Relaxed structures: Sc2In3AlN6

One point defect at a time was put into Sc2In3AlN6: Al-on-Sc antisite (site 1 of 2); Al-on-In antisite (site 2 of 3); N interstitial. The perfect cell has 24 atoms. Its lattice was held, and the atoms relaxed.

Sc2In3AlN6 (Cm), relaxed in r2SCAN (VASP):
{"group": "Cm", "cell": {"a": 16.606, "b": 3.197, "c": 5.544, "beta": 109.41}, "sites": [["Al", "2a", 0.1684, 0.5, 0.3389], ["In", "2a", 0.0013, 0.5, 0.4997], ["In", "2a", 0.0034, 0, 0.005], ["In", "2a", 0.329, 0.5, 0.1626], ["N", "2a", 0.0906, 0.5, 0.9336], ["N", "2a", 0.093, 0, 0.4133], ["N", "2a", 0.2409, 0, 0.2583], ["N", "2a", 0.2459, 0.5, 0.7283], ["N", "2a", 0.415, 0, 0.0828], ["N", "2a", 0.415, 0.5, 0.5842], ["Sc", "2a", 0.166, 0, 0.8327], ["Sc", "2a", 0.3308, 0, 0.6606]]}

Sc2In3AlN6 (Cm), relaxed in PBEsol (VASP):
{"group": "Cm", "cell": {"a": 16.533, "b": 3.186, "c": 5.524, "beta": 109.39}, "sites": [["Al", "2a", 0.3315, 0, 0.6609], ["In", "2a", 0.1714, 0, 0.8382], ["In", "2a", 0.4963, 0.5, 0.9948], ["In", "2a", 0.4989, 0, 0.5002], ["N", "2a", 0.085, 0.5, 0.9173], ["N", "2a", 0.0854, 0, 0.4152], ["N", "2a", 0.254, 0, 0.2714], ["N", "2a", 0.2592, 0.5, 0.7415], ["N", "2a", 0.4067, 0.5, 0.5863], ["N", "2a", 0.4089, 0, 0.0672], ["Sc", "2a", 0.1689, 0.5, 0.3392], ["Sc", "2a", 0.334, 0.5, 0.1678]]}

A neutral Al-on-Sc antisite (site 1 of 2) in Sc2In3AlN6 (Cm), 24-atom cell, relaxed in r2SCAN (VASP):
24
Lattice="0 -6.3942 0 1.8519 3.1971 -5.2251 6.459 -1.5986 5.2171" pbc="T T T"
N 2.932 -1.611 -3.941
N 2.93 1.61 -3.929
In 0.925 -4.794 -2.612
Sc 3.693 -3.198 -2.61
In 0.938 -1.595 -2.595
Sc 3.705 0 -2.607
N 4.553 -4.85 -1.199
N 1.976 -3.182 -1.213
N 4.56 -1.551 -1.205
N 1.942 -0.03 -1.22
Al 5.427 -0.024 -0.057
Al 2.828 -4.797 0.004
In 0.044 -3.186 0.015
Sc 5.515 -3.201 0.014
Al 2.825 -1.594 -0.016
In 0.033 -0.01 0.013
N 3.697 0.001 1.095
N 3.595 -3.199 1.156
N 6.407 -1.538 1.247
N 6.426 -4.814 1.278
In 4.562 -4.799 2.585
In 4.559 -1.598 2.585
N 5.517 -6.391 3.915
N 5.373 -3.196 3.99

A neutral Al-on-Sc antisite (site 1 of 2) in Sc2In3AlN6 (Cm), 24-atom cell, relaxed in PBEsol (VASP):
24
Lattice="0 -6.3723 0 1.8474 3.1862 -5.2064 6.4308 -1.5931 5.1939" pbc="T T T"
N 2.925 -1.605 -3.918
N 2.926 1.604 -3.908
Sc 3.68 -3.187 -2.596
In 0.933 -1.591 -2.588
Sc 3.693 0 -2.597
N 4.534 -4.824 -1.205
N 1.968 -3.168 -1.211
N 4.542 -1.55 -1.208
N 1.942 -0.024 -1.213
Al 2.812 -4.783 -0.001
In 0.049 -3.176 0.018
Sc 5.494 -3.187 0.01
Al 2.813 -1.588 -0.015
In 0.039 -0.009 0.015
Al 5.417 -0.008 -0.049
N 3.577 -3.187 1.145
N 3.679 0 1.089
N 6.382 -1.544 1.24
N 6.387 -4.815 1.251
In 4.534 -4.782 2.573
In 4.533 -1.591 2.571
In 7.353 0 2.59
N 5.493 -6.37 3.9
N 5.355 -3.186 3.969

A neutral Al-on-In antisite (site 2 of 3) in Sc2In3AlN6 (Cm), 24-atom cell, relaxed in r2SCAN (VASP):
24
Lattice="0 -6.3942 0 1.8519 3.1971 -5.2251 6.459 -1.5986 5.2171" pbc="T T T"
N 2.921 1.603 -3.935
N 2.512 -1.593 -3.634
In 0.964 -4.799 -2.574
Sc 3.61 -3.153 -2.621
Sc 3.624 -0.034 -2.602
N 4.603 -4.817 -1.24
N 4.547 -1.583 -1.226
N 2.028 -3.284 -1.109
N 2.021 0.11 -1.092
Al 2.956 -4.784 -0.141
In 0.099 -3.202 -0.008
Sc 5.504 -3.19 -0.043
Al 2.759 -1.601 -0.021
In 0.088 0.003 -0.012
Sc 5.486 -0.011 0.047
N 3.579 -3.239 1.17
N 3.611 0.026 1.174
N 6.479 -4.744 1.305
N 6.464 -1.66 1.307
Al 7.188 -3.206 2.355
In 4.556 -4.786 2.585
In 4.545 -1.611 2.581
N 5.756 -3.2 3.757
N 5.517 -6.39 3.889

A neutral Al-on-In antisite (site 2 of 3) in Sc2In3AlN6 (Cm), 24-atom cell, relaxed in PBEsol (VASP):
24
Lattice="0 -6.3723 0 1.8474 3.1862 -5.2064 6.4308 -1.5931 5.1939" pbc="T T T"
N 2.918 1.598 -3.913
N 2.539 -1.589 -3.637
In 0.955 -4.783 -2.573
Sc 3.608 -3.148 -2.614
Sc 3.619 -0.029 -2.597
N 4.58 -4.801 -1.237
N 4.532 -1.577 -1.222
N 2.007 -3.254 -1.13
N 2 0.088 -1.115
Al 2.925 -4.77 -0.129
In 0.094 -3.191 -0.003
Sc 5.491 -3.181 -0.036
Al 2.754 -1.596 -0.028
In 0.084 0.004 -0.005
Sc 5.467 -0.009 0.042
N 3.557 -3.224 1.154
N 3.589 0.027 1.157
N 6.452 -4.724 1.297
N 6.437 -1.657 1.3
Al 7.192 -3.195 2.388
In 4.532 -4.768 2.573
In 4.523 -1.607 2.568
N 5.716 -3.189 3.754
N 5.488 -6.369 3.871

A neutral N interstitial in Sc2In3AlN6 (Cm), 24-atom cell, spin-polarized, relaxed in r2SCAN (VASP):
25
Lattice="0 -6.3942 0 1.8519 3.1971 -5.2251 6.459 -1.5986 5.2171" pbc="T T T"
In 1.892 -3.143 -5.155
N 2.936 -1.541 -3.896
N 2.936 1.666 -3.896
Sc 3.696 -3.136 -2.558
Sc 3.711 0.066 -2.567
N 4.63 -4.718 -1.21
N 4.621 -1.546 -1.204
N 2.05 -0.597 -1.159
N 2.061 0.73 -1.167
N 2.061 -3.132 -1.088
In 0.11 -3.131 0.032
Sc 5.558 -3.121 0.004
Sc 5.467 0.057 0.029
Al 2.833 -4.562 0.119
Al 2.827 -1.704 0.122
N 3.635 -6.326 1.224
N 3.627 -3.134 1.241
N 6.439 -4.731 1.314
N 6.476 -1.537 1.326
In 7.366 -6.269 2.579
In 4.554 -4.746 2.646
In 7.362 -3.196 2.586
In 4.59 -1.522 2.639
N 5.559 -6.338 3.974
N 5.54 -3.13 3.955

A neutral N interstitial in Sc2In3AlN6 (Cm), 24-atom cell, spin-polarized, relaxed in PBEsol (VASP):
25
Lattice="0 -6.3723 0 1.8474 3.1862 -5.2064 6.4308 -1.5931 5.1939" pbc="T T T"
In 1.886 -3.138 -5.132
N 2.93 -1.541 -3.881
N 2.93 1.662 -3.875
Sc 3.7 0.061 -2.56
Sc 3.67 -3.129 -2.543
N 4.613 -4.698 -1.202
N 4.593 -1.539 -1.193
N 2.028 -0.587 -1.155
N 2.077 0.735 -1.187
N 2.059 -3.116 -1.091
In 0.123 -3.122 0.032
Sc 5.539 -3.109 0.003
Sc 5.451 0.057 0.027
Al 2.847 -4.553 0.116
Al 2.833 -1.685 0.122
N 3.613 -6.303 1.207
N 3.618 -3.122 1.243
N 6.4 -4.715 1.298
N 6.444 -1.53 1.307
In 7.326 -6.249 2.562
In 4.525 -4.733 2.639
In 7.321 -3.185 2.57
In 4.564 -1.517 2.627
N 5.507 -3.125 3.941
N 5.534 -6.32 3.96
